Relaxed structures: Tl3SbTe3

Shear strain was applied to Tl3SbTe3 between [1-100] and [0001]. The strain is the decrease of the right angle between them, in hundredths of a radian. Indices refer to the conventional cell of the ordered crystal (R3m). Only the atoms relaxed in the strained cells.

Tl3SbTe3 (R3m), +1.5% shear strain between [1-100] and [0001], relaxed in PBE (VASP):
{"group": "Cm", "cell": {"a": 8.164, "b": 11.146, "c": 6.856, "beta": 121.81}, "sites": [["Sb", "2a", 0.0325, 0, 0.0365], ["Te", "2a", 0.4868, 0.5, 0.5974], ["Te", "4b", 0.2939, 0.3039, 0.99], ["Tl", "2a", 0.04, 0.5, 0.1079], ["Tl", "4b", 0.3262, 0.2155, 0.5388]]}

Tl3SbTe3 (R3m), +3% shear strain between [1-100] and [0001], relaxed in PBE (VASP):
{"group": "Cm", "cell": {"a": 8.223, "b": 11.146, "c": 6.822, "beta": 122.02}, "sites": [["Sb", "2a", 0.0313, 0, 0.0391], ["Te", "2a", 0.482, 0.5, 0.5953], ["Te", "4b", 0.2955, 0.3033, 0.9925], ["Tl", "2a", 0.0389, 0.5, 0.1038], ["Tl", "4b", 0.3281, 0.2156, 0.5381]]}

Tl3SbTe3 (R3m), +4.5% shear strain between [1-100] and [0001], relaxed in PBE (VASP):
{"group": "Cm", "cell": {"a": 8.282, "b": 11.146, "c": 6.788, "beta": 122.24}, "sites": [["Sb", "2a", 0.0308, 0, 0.0403], ["Te", "2a", 0.4653, 0.5, 0.5861], ["Te", "4b", 0.3027, 0.3014, 0.0025], ["Tl", "2a", 0.0317, 0.5, 0.0871], ["Tl", "4b", 0.3331, 0.2146, 0.5405]]}
